Relaxed structures: Ga3AlSb2As2

In Ga3AlSb2As2, one Al atom in 4 was replaced by Be, Zn or Pb. All runs used one cell of 32 atoms, in which the atoms and the lattice relaxed.

Ga3AlSb2As2 (P-4m2), relaxed in PBEsol (GPAW):
{"group": "P-4m2", "cell": {"a": 4.187, "c": 11.793}, "sites": [["Al", "1b", 0.5, 0.5, 0], ["As", "2g", 0, 0.5, 0.6158], ["Ga", "1c", 0.5, 0.5, 0.5], ["Ga", "2e", 0, 0, 0.268], ["Sb", "2g", 0, 0.5, 0.1348]]}

Be substituting for Al in Ga3AlSb2As2 (P-4m2), 1 in 4, relaxed in PBEsol (GPAW):
{"group": "I-4m2", "cell": {"a": 8.292, "c": 23.58}, "sites": [["Al", "2b", 0, 0, 0.5], ["Al", "4f", 0, 0.5, 0.502], ["As", "8i", 0, 0.2486, 0.1922], ["As", "8i", 0, 0.2525, 0.6903], ["Be", "2a", 0, 0, 0], ["Ga", "2c", 0, 0.5, 0.25], ["Ga", "2d", 0, 0.5, 0.75], ["Ga", "4e", 0, 0, 0.2518], ["Ga", "16j", 0.2434, 0.2484, 0.8675], ["Sb", "8i", 0, 0.2326, 0.938], ["Sb", "8i", 0, 0.252, 0.4326]]}

Zn substituting for Al in Ga3AlSb2As2 (P-4m2), 1 in 4, relaxed in PBEsol (GPAW):
{"group": "I-4m2", "cell": {"a": 8.322, "c": 23.751}, "sites": [["Al", "2b", 0, 0, 0.5], ["Al", "4f", 0, 0.5, 0.5005], ["As", "8i", 0, 0.2493, 0.6923], ["As", "8i", 0, 0.2505, 0.1916], ["Ga", "2c", 0, 0.5, 0.25], ["Ga", "2d", 0, 0.5, 0.75], ["Ga", "4e", 0, 0, 0.2494], ["Ga", "16j", 0.2482, 0.251, 0.8662], ["Sb", "8i", 0, 0.2446, 0.9335], ["Sb", "8i", 0, 0.2505, 0.4328], ["Zn", "2a", 0, 0, 0]]}

Pb substituting for Al in Ga3AlSb2As2 (P-4m2), 1 in 4, relaxed in PBEsol (GPAW):
{"group": "I-4m2", "cell": {"a": 8.435, "c": 23.811}, "sites": [["Al", "2b", 0, 0, 0.5], ["Al", "4f", 0, 0.5, 0.0016], ["As", "8i", 0, 0.2469, 0.6942], ["As", "8i", 0, 0.2517, 0.1917], ["Ga", "2c", 0, 0.5, 0.25], ["Ga", "2d", 0, 0.5, 0.75], ["Ga", "4e", 0, 0, 0.2477], ["Ga", "16j", 0.2445, 0.2479, 0.364], ["Pb", "2a", 0, 0, 0], ["Sb", "8i", 0, 0.2485, 0.4328], ["Sb", "8i", 0, 0.2704, 0.9267]]}
